Relaxed structures: InP

Biaxial strain was applied to InP in the (111) plane. Positive strain is tensile. The atoms and the rest of the lattice relaxed, so that the only stress is the imposed one.

InP (F-43m), relaxed in PBEsol (VASP):
{"group": "F-43m", "cell": {"a": 5.879}, "sites": [["In", "4a", 0, 0, 0], ["P", "4c", 0.25, 0.25, 0.25]]}

InP (F-43m), relaxed in PW91 (GPAW):
{"group": "F-43m", "cell": {"a": 5.947}, "sites": [["In", "4a", 0, 0, 0], ["P", "4d", 0.25, 0.25, 0.75]]}

InP (F-43m), -1% biaxial strain in the (111) plane, relaxed in PBEsol (VASP):
{"group": "R3m", "cell": {"a": 4.115, "c": 10.245}, "sites": [["In", "3a", 0, 0, 0.0009], ["P", "3a", 0, 0, 0.2491]]}

InP (F-43m), -1% biaxial strain in the (111) plane, relaxed in PW91 (GPAW):
{"group": "R3m", "cell": {"a": 4.163, "c": 10.359}, "sites": [["In", "3a", 0, 0, 0.9991], ["P", "3a", 0, 0, 0.7508]]}

InP (F-43m), -1% biaxial strain in the (111) plane, relaxed in r2SCAN (GPAW):
{"group": "R3m", "cell": {"a": 4.13, "c": 10.278}, "sites": [["In", "3a", 0, 0, 0.0009], ["P", "3a", 0, 0, 0.2491]]}

InP (F-43m), -1% biaxial strain in the (111) plane, relaxed in LDA (CP2K):
{"group": "R3m", "cell": {"a": 4.088, "c": 10.179}, "sites": [["In", "3a", 0, 0, 0.9991], ["P", "3a", 0, 0, 0.7509]]}

InP (F-43m), +1% biaxial strain in the (111) plane, relaxed in PBEsol (VASP):
{"group": "R3m", "cell": {"a": 4.199, "c": 10.122}, "sites": [["In", "3a", 0, 0, 0.0009], ["P", "3a", 0, 0, 0.7491]]}

InP (F-43m), +1% biaxial strain in the (111) plane, relaxed in PW91 (GPAW):
{"group": "R3m", "cell": {"a": 4.247, "c": 10.244}, "sites": [["In", "3a", 0, 0, 0.0008], ["P", "3a", 0, 0, 0.7492]]}

InP (F-43m), +1% biaxial strain in the (111) plane, relaxed in r2SCAN (GPAW):
{"group": "R3m", "cell": {"a": 4.213, "c": 10.159}, "sites": [["In", "3a", 0, 0, 0.0009], ["P", "3a", 0, 0, 0.7491]]}

InP (F-43m), +1% biaxial strain in the (111) plane, relaxed in LDA (CP2K):
{"group": "R3m", "cell": {"a": 4.171, "c": 10.054}, "sites": [["In", "3a", 0, 0, 0.0009], ["P", "3a", 0, 0, 0.7491]]}

InP (F-43m), +2% biaxial strain in the (111) plane, relaxed in PBEsol (VASP):
{"group": "R3m", "cell": {"a": 4.24, "c": 10.063}, "sites": [["In", "3a", 0, 0, 0.0017], ["P", "3a", 0, 0, 0.7483]]}

InP (F-43m), +2% biaxial strain in the (111) plane, relaxed in PW91 (GPAW):
{"group": "R3m", "cell": {"a": 4.29, "c": 10.19}, "sites": [["In", "3a", 0, 0, 0.0016], ["P", "3a", 0, 0, 0.7484]]}

InP (F-43m), +2% biaxial strain in the (111) plane, relaxed in r2SCAN (GPAW):
{"group": "R3m", "cell": {"a": 4.255, "c": 10.102}, "sites": [["In", "3a", 0, 0, 0.0017], ["P", "3a", 0, 0, 0.7483]]}

InP (F-43m), +2% biaxial strain in the (111) plane, relaxed in LDA (CP2K):
{"group": "R3m", "cell": {"a": 4.212, "c": 9.994}, "sites": [["In", "3a", 0, 0, 0.0018], ["P", "3a", 0, 0, 0.7482]]}

InP (F-43m), +2% biaxial strain in the (111) plane, other dimensions held, relaxed in PBEsol (VASP):
{"group": "R3m", "cell": {"a": 4.24, "c": 10.183}, "sites": [["In", "3a", 0, 0, 0.001], ["P", "3a", 0, 0, 0.749]]}

InP (F-43m), +2% biaxial strain in the (111) plane, other dimensions held, relaxed in PW91 (GPAW):
{"group": "R3m", "cell": {"a": 4.29, "c": 10.301}, "sites": [["In", "3a", 0, 0, 0.001], ["P", "3a", 0, 0, 0.749]]}

InP (F-43m), +2% biaxial strain in the (111) plane, other dimensions held, relaxed in r2SCAN (GPAW):
{"group": "R3m", "cell": {"a": 4.255, "c": 10.218}, "sites": [["In", "3a", 0, 0, 0.001], ["P", "3a", 0, 0, 0.749]]}

InP (F-43m), +2% biaxial strain in the (111) plane, other dimensions held, relaxed in LDA (CP2K):
{"group": "R3m", "cell": {"a": 4.212, "c": 10.116}, "sites": [["In", "3a", 0, 0, 0.001], ["P", "3a", 0, 0, 0.749]]}
